Crystal record: Pd3Sb2 (Ibam)

The starting structure is a calculated one from the Alexandria database (agm002179545).

How was it computed?
The geometry is from r2SCAN (our DFT code, 500 eV cutoff) under symmetry constraints. Values from the hybrid HSE06 (our DFT code), PBEsol (our DFT code) and the machine-learned potential MACE-MPA-0 follow a separate relaxation.

Computing times, on virtual CPUs of a shared AMD EPYC server
Method | k-points | One run
r2SCAN (our DFT code) | 7×7×7 | 2.1 min on 1 CPU
r2SCAN (VASP) | 7×7×7 | not given
PBEsol (our DFT code) | 7×7×7 | 55 s on 1 CPU
r2SCAN (our DFT code, second run) | 7×7×7 | 90 s on 1 CPU
HSEsol (our DFT code) | 7×7×7 | 57 s on 16 CPUs
HSE06 (our DFT code) | 7×7×7 | 2.5 min on 12 CPUs
MACE-MPA-0 | n/a | under 1 s on 1 CPU
PBEsol+DMFT (w2dynamics) | 8×8×8 | not given
One run is the wall time to compute the 10-atom cell from scratch, at fixed geometry with those k-points, plus any analysis of its bands, orbitals and charges, which differs between methods. DMFT's k-points and times are for primitive cells, which can have fewer atoms, and one run covers its bands and all the iterations of its loop.

HSE06 tends to make a metal's bands too wide and its moments too large, so a GGA is often nearer to measurement. The density of states is a broadened average over interpolated bands, and can be 20% or more from the value at the Fermi level itself.

Where are the atoms?
The crystal is orthorhombic (Ibam). Its primitive cell in fractional coordinates:
a, b, c = 6.909, 6.909, 6.909 Å; α, β, γ = 122.93°, 75.65°, 134.77°
Pd 0.75 0.75 0
Pd 0.25 0.25 0
Pd 0.8954 0.6358 0.5311
Pd 0.1046 0.3642 0.4689
Pd 0.6046 0.1358 0.7404
Pd 0.3954 0.8642 0.2596
Sb 0.6523 0.7437 0.396
Sb 0.3477 0.2563 0.604
Sb 0.8477 0.2437 0.0914
Sb 0.1523 0.7563 0.9086

What does the calculation predict?
Property | r2SCAN | HSE06 | PBEsol | MACE-MPA-0
Formation energy (eV/atom) | −0.431 | −0.594 | −0.449 | −0.441
Volume per atom (Å³) | 19.14 | 18.90 | 18.61 | 19.38
Bulk modulus (GPa) | n/a | n/a | 127 | 100
Density of states at E_F (states/eV per atom) | 0.39 | 0.33 | 0.40 | n/a
Shear modulus (GPa) | n/a | n/a | 32 | 24
Debye temperature from elasticity (K) | n/a | n/a | 228 | 197
Highest phonon at Γ (cm⁻¹) | n/a | n/a | 282 | 249

It has no band gap in r2SCAN, and the states at the Fermi level are mainly Sb p and Pd d. It has none in HSEsol or HSE06 either. Dynamical mean-field theory (PBEsol+DMFT in w2dynamics; U = 5.1 eV and J = 0.7 eV on Pd d; a static U of 2 eV on Sb p) describes the paramagnet at 600 K. Such results depend on U and J, and some true Mott insulators stay metals. The paramagnet is a Fermi liquid. It has a mass enhancement of 1.0 and no large unscreened d moment.

What is known of its stability?
At 0 K, PBEsol finds no imaginary vibration at the zone centre.